Relaxed structures: MgGeP2

In MgGeP2, a fraction x of the P atoms was replaced by As. Every composition used one cell of 8 atoms with 4 of these sites, and the atoms and the lattice relaxed.

Mg2Ge2AsP3 (C2), relaxed in LDA (CP2K):
{"group": "C2", "cell": {"a": 12.045, "b": 5.743, "c": 5.786, "beta": 118.17}, "sites": [["As", "2b", 0, 0.8492, 0.5], ["Ge", "4c", 0.1268, 0.62, 0.8819], ["Mg", "4c", 0.1281, 0.1309, 0.3717], ["P", "2a", 0, 0.4039, 0], ["P", "4c", 0.2497, 0.3726, 0.7828]]}

MgGeAsP (I212121), relaxed in PBEsol+D3(BJ) (VASP):
{"group": "I2_12_12_1", "cell": {"a": 5.771, "b": 5.876, "c": 10.692}, "sites": [["As", "4a", 0.2333, 0.5, 0.25], ["Ge", "4c", 0, 0.25, 0.1227], ["Mg", "4c", 0, 0.25, 0.6147], ["P", "4b", 0.25, 0.0329, 0]]}

MgGeAsP (I212121), relaxed in r2SCAN+D3(BJ) (our DFT code):
{"group": "I2_12_12_1", "cell": {"a": 5.792, "b": 5.874, "c": 10.791}, "sites": [["As", "4a", 0.2296, 0.5, 0.25], ["Ge", "4c", 0, 0.25, 0.1221], ["Mg", "4c", 0, 0.25, 0.6166], ["P", "4b", 0.25, 0.0336, 0]]}

MgGeAsP (I212121), relaxed in r2SCAN-L (VASP):
{"group": "I2_12_12_1", "cell": {"a": 5.798, "b": 5.875, "c": 10.943}, "sites": [["As", "4a", 0.2322, 0.5, 0.25], ["Ge", "4c", 0, 0.25, 0.1214], ["Mg", "4c", 0, 0.25, 0.6169], ["P", "4b", 0.25, 0.0307, 0]]}

MgGeAsP (I212121), relaxed in LDA (CP2K):
{"group": "I2_12_12_1", "cell": {"a": 5.761, "b": 5.853, "c": 10.762}, "sites": [["As", "4a", 0.2281, 0.5, 0.25], ["Ge", "4c", 0, 0.25, 0.1218], ["Mg", "4c", 0, 0.25, 0.6177], ["P", "4b", 0.25, 0.035, 0]]}

Mg2Ge2As3P (C2), relaxed in LDA (CP2K):
{"group": "C2", "cell": {"a": 12.286, "b": 5.884, "c": 5.834, "beta": 117.8}, "sites": [["As", "2a", 0, 0.1542, 0], ["As", "4c", 0.2498, 0.6273, 0.273], ["Ge", "4c", 0.1236, 0.3802, 0.379], ["Mg", "4c", 0.1208, 0.869, 0.864], ["P", "2b", 0, 0.5928, 0.5]]}
